Computed properties of PtMoSeTe3 (P3m1)

PtMoSeTe3 was built from WMoSeTe3 (P3m1; itself made from MoTe2 by substitution) by replacing W by Pt.

The geometry is from rev-vdW-DF2 (VASP, 500 eV cutoff) under symmetry constraints.

Computing times, on virtual CPUs of a shared server
Method | k-points | One run
rev-vdW-DF2 (VASP) | 13×13×3 | not given
r2SCAN (GPAW) | 13×13×3 | 6.3 min on 2 CPUs
One run is the wall time to compute the 6-atom cell from scratch, at fixed geometry with those k-points, plus any analysis of its bands, orbitals and charges, which differs between methods.

The density of states is a broadened average over interpolated bands, and can be 20% or more from the value at the Fermi level itself.

The crystal is trigonal (P3m1). Its primitive cell in POSCAR format:
PtMoSeTe3
1.0
3.5552 0 0
-1.7776 3.0789 0
0 0 13.3341
Se Mo Te Pt
1 1 3 1
Direct
0.3333 0.6667 0.6195
0.6667 0.3333 0.7378
0.6667 0.3333 0.1226
0.6667 0.3333 0.3892
0.3333 0.6667 0.8747
0.3333 0.6667 0.2562

Property | rev-vdW-DF2
Formation energy (eV/atom) | −0.201
Volume per atom (Å³) | 24.33
Density of states at E_F (states/eV per atom) | 0.42

It has no band gap in rev-vdW-DF2, and the states at the Fermi level are mainly Te p and Pt d.